Relaxed structures: ScPt2Hg

In ScPt2Hg, every Hg atom was replaced by Cu or Au. Each began in the structure of ScPt2Hg, and the atoms and the lattice relaxed within its symmetry.

ScPt2Hg (P4/mmm), relaxed in vdW-DF3-opt2 (Quantum ESPRESSO):
{"group": "P4/mmm", "cell": {"a": 4.168, "c": 3.974}, "sites": [["Hg", "1c", 0.5, 0.5, 0], ["Pt", "2e", 0, 0.5, 0.5], ["Sc", "1a", 0, 0, 0]]}

ScPt2Hg (P4/mmm), relaxed in LAK (VASP):
{"group": "P4/mmm", "cell": {"a": 4.27, "c": 4.02}, "sites": [["Hg", "1c", 0.5, 0.5, 0], ["Pt", "2e", 0, 0.5, 0.5], ["Sc", "1a", 0, 0, 0]]}

ScPt2Cu (P4/mmm), relaxed in PBEsol (GPAW):
{"group": "P4/mmm", "cell": {"a": 3.997, "c": 3.708}, "sites": [["Cu", "1c", 0.5, 0.5, 0], ["Pt", "2e", 0, 0.5, 0.5], ["Sc", "1a", 0, 0, 0]]}

ScPt2Cu (P4/mmm), relaxed in vdW-DF3-opt2 (Quantum ESPRESSO):
{"group": "P4/mmm", "cell": {"a": 4.018, "c": 3.713}, "sites": [["Cu", "1c", 0.5, 0.5, 0], ["Pt", "2e", 0, 0.5, 0.5], ["Sc", "1a", 0, 0, 0]]}

ScPt2Cu (P4/mmm), relaxed in WC (SIESTA):
{"group": "P4/mmm", "cell": {"a": 4.006, "c": 3.702}, "sites": [["Cu", "1c", 0.5, 0.5, 0], ["Pt", "2e", 0, 0.5, 0.5], ["Sc", "1a", 0, 0, 0]]}

ScPt2Au (P4/mmm), relaxed in PBEsol (GPAW) (doubtful: two programs disagree under PBEsol):
{"group": "P4/mmm", "cell": {"a": 4.054, "c": 3.906}, "sites": [["Au", "1c", 0.5, 0.5, 0], ["Pt", "2e", 0, 0.5, 0.5], ["Sc", "1a", 0, 0, 0]]}

ScPt2Au (P4/mmm), relaxed in vdW-DF3-opt2 (Quantum ESPRESSO):
{"group": "P4/mmm", "cell": {"a": 4.075, "c": 3.914}, "sites": [["Au", "1c", 0.5, 0.5, 0], ["Pt", "2e", 0, 0.5, 0.5], ["Sc", "1a", 0, 0, 0]]}

ScPt2Au (P4/mmm), relaxed in LAK (VASP):
{"group": "P4/mmm", "cell": {"a": 4.151, "c": 3.969}, "sites": [["Au", "1c", 0.5, 0.5, 0], ["Pt", "2e", 0, 0.5, 0.5], ["Sc", "1a", 0, 0, 0]]}

ScPt2Au (P4/mmm), relaxed in WC (SIESTA):
{"group": "P4/mmm", "cell": {"a": 4.063, "c": 3.903}, "sites": [["Au", "1c", 0.5, 0.5, 0], ["Pt", "2e", 0, 0.5, 0.5], ["Sc", "1a", 0, 0, 0]]}

ScPt2Cu (P4/mmm), held on the lattice of ScPt2Hg, relaxed in r2SCAN (VASP):
{"group": "P4/mmm", "cell": {"a": 4.185, "c": 3.976}, "sites": [["Cu", "1c", 0.5, 0.5, 0], ["Pt", "2e", 0, 0.5, 0.5], ["Sc", "1a", 0, 0, 0]]}

ScPt2Cu (P4/mmm), held on the lattice of ScPt2Hg, relaxed in PBEsol (GPAW):
{"group": "P4/mmm", "cell": {"a": 4.148, "c": 3.946}, "sites": [["Cu", "1c", 0.5, 0.5, 0], ["Pt", "2e", 0, 0.5, 0.5], ["Sc", "1a", 0, 0, 0]]}

ScPt2Cu (P4/mmm), held on the lattice of ScPt2Hg, relaxed in vdW-DF3-opt2 (Quantum ESPRESSO):
{"group": "P4/mmm", "cell": {"a": 4.168, "c": 3.974}, "sites": [["Cu", "1c", 0.5, 0.5, 0], ["Pt", "2e", 0, 0.5, 0.5], ["Sc", "1a", 0, 0, 0]]}

ScPt2Cu (P4/mmm), held on the lattice of ScPt2Hg, relaxed in WC (SIESTA):
{"group": "P4/mmm", "cell": {"a": 4.157, "c": 3.947}, "sites": [["Cu", "1c", 0.5, 0.5, 0], ["Pt", "2e", 0, 0.5, 0.5], ["Sc", "1a", 0, 0, 0]]}
